Relaxed structures: SnWO5

In SnWO5, every Sn atom was replaced by V, Ru or Hf. Each began in the structure of SnWO5, and the atoms and the lattice relaxed within its symmetry.

VWO5 (I4mm), unstable to distortion according to a learned potential, relaxed in PBEsol:
{"group": "I4mm", "cell": {"a": 5.075, "c": 8.917}, "sites": [["O", "2a", 0, 0, 0.9973], ["O", "8c", 0.2477, 0.2477, 0.7513], ["V", "2a", 0, 0, 0.797], ["W", "2a", 0, 0, 0.2003]]}

HfWO5 (I4mm), unstable to distortion according to a learned potential, relaxed in PBEsol:
{"group": "I4mm", "cell": {"a": 5.275, "c": 9.653}, "sites": [["Hf", "2a", 0, 0, 0.8035], ["O", "2a", 0, 0, 0.0095], ["O", "8c", 0.2403, 0.2403, 0.2475], ["W", "2a", 0, 0, 0.1971]]}

RuWO5 (I4mm), held on the lattice of SnWO5, spin-polarized, relaxed in PBEsol:
{"group": "I4mm", "cell": {"a": 5.288, "c": 9.306}, "sites": [["O", "2a", 0, 0, 0.0158], ["O", "8c", 0.2464, 0.2464, 0.2518], ["Ru", "2a", 0, 0, 0.7729], ["W", "2a", 0, 0, 0.2041]]}
